Crystal record: Ga3BP3Sb (Amm2)

Ga3BP3Sb was modelled from Al3BP3Sb (Amm2; itself made from AlP by substitution) by replacing Al by Ga.

r2SCAN: meta-GGA DFT (our DFT code), gave the structure
G0W0@PBE: many-body GW (VASP), at the r2SCAN geometry

Computing times, on virtual CPUs of a shared AMD EPYC server
Method | k-points | One run
r2SCAN (our DFT code) | 7×4×4 | 43 s on 1 CPU
HSE06 (our DFT code) | 4×3×3 | 52 s on 1 CPU
HSEsol+SOC (our DFT code) | 4×3×3 | 3.4 min on 2 CPUs
G0W0@PBE (VASP) | 4×2×2 | not given
evGW0@PBEsol (VASP) | 4×2×2 | not given
One run is the wall time to compute the 8-atom cell from scratch, at fixed geometry with those k-points, plus any analysis of its bands, orbitals and charges, which differs between methods.

The G0W0@PBE gap is rough, as its basis and k-mesh aren't fully converged. Spin-orbit coupling is left out of the properties listed below, though the crystal holds Sb. The formation energy's elemental references include orthorhombic P. For the thermal conductivity, force constants were fitted to randomly displaced supercells, with k-meshes of their own, for the phonons' Boltzmann equation with three-phonon, four-phonon and isotope scattering. The crystal is perfect, ordered and at its 0 K volume, and conduction and scattering by electrons are left out. With r2SCAN or PBEsol, half of about 90 measured crystals came within a fifth and nine in ten within a factor of 2, not counting the softest and most anharmonic, for which no value is given. A random alloy can conduct several times less than an ordered one, and tens of times less if its masses differ widely. A learned potential lacks long-range dipole forces, and is typically 10 to 25% from DFT.

Method | Band gap (eV) | Formation energy (eV/atom) | Volume per atom (Å³) | Mean lattice thermal conductivity at 300 K (W/(m K))
r2SCAN | 1.12 | −0.285 | 19.74 | 43.7
G0W0@PBE | 1.41 | n/a | n/a | n/a

In r2SCAN the gap is direct; the valence edge is mainly P p and Sb p; the conduction edge is mainly Ga p, Ga s and P s. The self-consistent evGW0@PBEsol in the program VASP gives a band gap of 1.41 eV.

At 0 K, r2SCAN finds no imaginary vibration at the zone centre.

Orthorhombic, Amm2 (No. 38), with a = 3.818 Å, b = 7.608 Å, c = 10.873 Å
B 2a (0, 0, 0.4856)
Ga 2a (0, 0, 0.9992), 4e (1/2, 0.234, 0.2575)
P 2b (1/2, 0, 0.1226), 4d (0, 0.224, 0.3847)
Sb 2b (1/2, 0, 0.6081)